Relaxed structures: ZnSiO3

In ZnSiO3, every Zn atom was replaced by Cr, Fe or Cd. Each began in the structure of ZnSiO3, and the atoms and the lattice relaxed within its symmetry.

ZnSiO3 (Pmma), unstable to distortion according to a learned potential, relaxed in r2SCAN+rVV10 (VASP):
{"group": "Pmma", "cell": {"a": 8.555, "b": 2.874, "c": 4.52}, "sites": [["O", "2e", 0.25, 0, 0.6327], ["O", "4j", 0.0951, 0.5, 0.2338], ["Si", "2f", 0.25, 0.5, 0.4347], ["Zn", "2a", 0, 0, 0]]}

ZnSiO3 (Pmma), unstable to distortion according to a learned potential, relaxed in rev-vdW-DF2 (VASP):
{"group": "Pmma", "cell": {"a": 8.696, "b": 2.902, "c": 4.571}, "sites": [["O", "2e", 0.25, 0, 0.6247], ["O", "4j", 0.0956, 0.5, 0.2298], ["Si", "2f", 0.25, 0.5, 0.4284], ["Zn", "2a", 0, 0, 0]]}

CrSiO3 (Pmma), spin-polarized, not the ground state, relaxed in rev-vdW-DF2 (VASP):
{"group": "Pmma", "cell": {"a": 9.242, "b": 2.903, "c": 4.572}, "sites": [["Cr", "2a", 0, 0, 0], ["O", "2e", 0.25, 0, 0.5943], ["O", "4j", 0.103, 0.5, 0.2093], ["Si", "2f", 0.25, 0.5, 0.406]]}

FeSiO3 (Pmma), spin-polarized, relaxed in rev-vdW-DF2 (VASP) (doubtful: it relaxed to a cell whose proportions differ from the given one's by over 8%):
{"group": "Pmma", "cell": {"a": 9.602, "b": 2.87, "c": 4.493}, "sites": [["Fe", "2a", 0, 0, 0], ["O", "2e", 0.25, 0, 0.5958], ["O", "4j", 0.1087, 0.5, 0.1988], ["Si", "2f", 0.25, 0.5, 0.4007]]}

CdSiO3 (Pmma), unstable to distortion according to a learned potential, relaxed in r2SCAN+rVV10 (VASP):
{"group": "Pmma", "cell": {"a": 9.926, "b": 2.997, "c": 4.148}, "sites": [["Cd", "2a", 0, 0, 0], ["O", "2e", 0.25, 0, 0.6698], ["O", "4j", 0.1117, 0.5, 0.2679], ["Si", "2f", 0.25, 0.5, 0.4652]]}

CdSiO3 (Pmma), unstable to distortion according to a learned potential, relaxed in rev-vdW-DF2 (VASP):
{"group": "Pmma", "cell": {"a": 9.747, "b": 3.019, "c": 4.394}, "sites": [["Cd", "2a", 0, 0, 0], ["O", "2e", 0.25, 0, 0.6508], ["O", "4j", 0.109, 0.5, 0.262], ["Si", "2f", 0.25, 0.5, 0.4532]]}

CrSiO3 (Pmma), held on the lattice of ZnSiO3, spin-polarized, relaxed in r2SCAN+rVV10 (VASP):
{"group": "Pmma", "cell": {"a": 8.553, "b": 2.874, "c": 4.52}, "sites": [["Cr", "2a", 0, 0, 0], ["O", "2e", 0.25, 0, 0.6314], ["O", "4j", 0.0952, 0.5, 0.2392], ["Si", "2f", 0.25, 0.5, 0.44]]}

CrSiO3 (Pmma), held on the lattice of ZnSiO3, spin-polarized, relaxed in rev-vdW-DF2 (VASP):
{"group": "Pmma", "cell": {"a": 8.701, "b": 2.902, "c": 4.569}, "sites": [["Cr", "2a", 0, 0, 0], ["O", "2e", 0.25, 0, 0.6192], ["O", "4j", 0.0956, 0.5, 0.2302], ["Si", "2f", 0.25, 0.5, 0.4295]]}
